Relaxed structures: SiC

The amount of Sn in SiC was varied, by putting it in place of one Si atom (site 4 of 4) in cells of 64 and 16 atoms. In each cell the atoms and the lattice relaxed.

Sn substituting for Si (site 4 of 4) in SiC (P63mc), 3.12% Sn, relaxed in HSE06:
{"group": "P3m1", "cell": {"a": 6.178, "c": 20.2}, "sites": [["C", "1a", 0, 0, 0.2189], ["C", "1a", 0, 0, 0.4684], ["C", "1a", 0, 0, 0.8549], ["C", "1b", "1/3", "2/3", 0.0959], ["C", "1b", "1/3", "2/3", 0.5896], ["C", "1c", "2/3", "1/3", 0.3436], ["C", "1c", "2/3", "1/3", 0.7187], ["C", "1c", "2/3", "1/3", 0.9692], ["C", "3d", 0.0011, 0.5006, 0.8441], ["C", "3d", 0.1666, 0.3332, 0.3439], ["C", "3d", 0.1682, 0.3365, 0.9713], ["C", "3d", 0.1794, 0.3589, 0.7146], ["C", "3d", 0.3337, 0.1668, 0.5929], ["C", "3d", 0.3338, 0.1669, 0.0947], ["C", "3d", 0.5001, 0.0003, 0.2192], ["C", "3d", 0.5004, 0.0008, 0.4677], ["Si", "1a", 0, 0, 0.1255], ["Si", "1a", 0, 0, 0.3748], ["Si", "1b", "1/3", "2/3", 0.0031], ["Si", "1b", "1/3", "2/3", 0.4975], ["Si", "1c", "2/3", "1/3", 0.2503], ["Si", "1c", "2/3", "1/3", 0.6244], ["Si", "1c", "2/3", "1/3", 0.875], ["Si", "3d", 0.0035, 0.5018, 0.7491], ["Si", "3d", 0.1666, 0.3332, 0.2502], ["Si", "3d", 0.1686, 0.3372, 0.8782], ["Si", "3d", 0.1689, 0.3377, 0.6224], ["Si", "3d", 0.3338, 0.1669, 0.4991], ["Si", "3d", 0.334, 0.167, 0.0012], ["Si", "3d", 0.5001, 0.0003, 0.126], ["Si", "3d", 0.5003, 0.0006, 0.3744], ["Sn", "1a", 0, 0, 0.7512]]}

Sn substituting for Si (site 4 of 4) in SiC (P63mc), 3.12% Sn, relaxed in PBEsol:
{"group": "P3m1", "cell": {"a": 6.189, "c": 20.237}, "sites": [["C", "1a", 0, 0, 0.2189], ["C", "1a", 0, 0, 0.4684], ["C", "1a", 0, 0, 0.8551], ["C", "1b", "1/3", "2/3", 0.096], ["C", "1b", "1/3", "2/3", 0.5896], ["C", "1c", "2/3", "1/3", 0.3436], ["C", "1c", "2/3", "1/3", 0.7187], ["C", "1c", "2/3", "1/3", 0.9691], ["C", "3d", 0.0011, 0.5005, 0.8441], ["C", "3d", 0.1666, 0.3332, 0.3439], ["C", "3d", 0.1683, 0.3365, 0.9714], ["C", "3d", 0.1797, 0.3593, 0.7145], ["C", "3d", 0.3337, 0.1669, 0.5929], ["C", "3d", 0.3338, 0.1669, 0.0947], ["C", "3d", 0.5001, 0.0003, 0.2192], ["C", "3d", 0.5004, 0.0008, 0.4677], ["Si", "1a", 0, 0, 0.1254], ["Si", "1a", 0, 0, 0.3748], ["Si", "1b", "1/3", "2/3", 0.0031], ["Si", "1b", "1/3", "2/3", 0.4975], ["Si", "1c", "2/3", "1/3", 0.2503], ["Si", "1c", "2/3", "1/3", 0.6244], ["Si", "1c", "2/3", "1/3", 0.875], ["Si", "3d", 0.0032, 0.5016, 0.7491], ["Si", "3d", 0.1666, 0.3332, 0.2502], ["Si", "3d", 0.1688, 0.3375, 0.8782], ["Si", "3d", 0.1688, 0.3377, 0.6223], ["Si", "3d", 0.3338, 0.1669, 0.4991], ["Si", "3d", 0.3341, 0.167, 0.0012], ["Si", "3d", 0.5002, 0.0003, 0.126], ["Si", "3d", 0.5003, 0.0006, 0.3744], ["Sn", "1a", 0, 0, 0.7513]]}

Sn substituting for Si (site 4 of 4) in SiC (P63mc), 3.12% Sn, relaxed in r2SCAN:
{"group": "P3m1", "cell": {"a": 6.189, "c": 20.239}, "sites": [["C", "1a", 0, 0, 0.2189], ["C", "1a", 0, 0, 0.4683], ["C", "1a", 0, 0, 0.855], ["C", "1b", "1/3", "2/3", 0.0959], ["C", "1b", "1/3", "2/3", 0.5896], ["C", "1c", "2/3", "1/3", 0.3436], ["C", "1c", "2/3", "1/3", 0.7186], ["C", "1c", "2/3", "1/3", 0.9692], ["C", "3d", 0.0011, 0.5006, 0.8441], ["C", "3d", 0.1666, 0.3332, 0.3439], ["C", "3d", 0.1682, 0.3365, 0.9714], ["C", "3d", 0.1797, 0.3593, 0.7145], ["C", "3d", 0.3337, 0.1668, 0.5929], ["C", "3d", 0.3338, 0.1669, 0.0947], ["C", "3d", 0.5001, 0.0003, 0.2192], ["C", "3d", 0.5004, 0.0008, 0.4677], ["Si", "1a", 0, 0, 0.1255], ["Si", "1a", 0, 0, 0.3748], ["Si", "1b", "1/3", "2/3", 0.0031], ["Si", "1b", "1/3", "2/3", 0.4976], ["Si", "1c", "2/3", "1/3", 0.2503], ["Si", "1c", "2/3", "1/3", 0.6244], ["Si", "1c", "2/3", "1/3", 0.8751], ["Si", "3d", 0.0036, 0.5018, 0.749], ["Si", "3d", 0.1666, 0.3332, 0.2502], ["Si", "3d", 0.1686, 0.3372, 0.8782], ["Si", "3d", 0.1689, 0.3377, 0.6224], ["Si", "3d", 0.3338, 0.1669, 0.4991], ["Si", "3d", 0.334, 0.167, 0.0012], ["Si", "3d", 0.5001, 0.0002, 0.126], ["Si", "3d", 0.5003, 0.0006, 0.3745], ["Sn", "1a", 0, 0, 0.7512]]}

Sn substituting for Si (site 4 of 4) in SiC (P63mc), 12.5% Sn, relaxed in HSE06:
16
Lattice="3.1345 0 0 -1.5672 2.7145 0 0 0 20.5678" pbc="T T T"
Si 0 0 0.146
C 0 0 2.029
Si 0 1.81 2.647
C 0 1.81 4.529
Si 1.567 0.905 5.153
C 1.567 0.905 7.041
Si 0 1.81 7.657
C 0 1.81 9.54
Si 0 0 10.159
C 0 0 12.042
Si 1.567 0.905 12.658
C 1.567 0.905 14.496
Sn 0 1.81 15.427
C 0 1.81 17.613
Si 1.567 0.905 18.21
C 1.567 0.905 20.095

Sn substituting for Si (site 4 of 4) in SiC (P63mc), 12.5% Sn, relaxed in PBEsol:
16
Lattice="3.1387 0 0 -1.5693 2.7182 0 0 0 20.6073" pbc="T T T"
Si 0 0 0.146
C 0 0 2.033
Si 0 1.812 2.652
C 0 1.812 4.538
Si 1.569 0.906 5.162
C 1.569 0.906 7.054
Si 0 1.812 7.671
C 0 1.812 9.557
Si 0 0 10.177
C 0 0 12.064
Si 1.569 0.906 12.679
C 1.569 0.906 14.52
Sn 0 1.812 15.462
C 0 1.812 17.652
Si 1.569 0.906 18.246
C 1.569 0.906 20.135

Sn substituting for Si (site 4 of 4) in SiC (P63mc), 12.5% Sn, relaxed in r2SCAN:
16
Lattice="3.1402 0 0 -1.5701 2.7195 0 0 0 20.6193" pbc="T T T"
Si 0 0 0.148
C 0 0 2.035
Si 0 1.813 2.655
C 0 1.813 4.54
Si 1.57 0.906 5.166
C 1.57 0.906 7.058
Si 0 1.813 7.677
C 0 1.813 9.562
Si 0 0 10.183
C 0 0 12.07
Si 1.57 0.906 12.688
C 1.57 0.906 14.526
Sn 0 1.813 15.466
C 0 1.813 17.664
Si 1.57 0.906 18.259
C 1.57 0.906 20.147
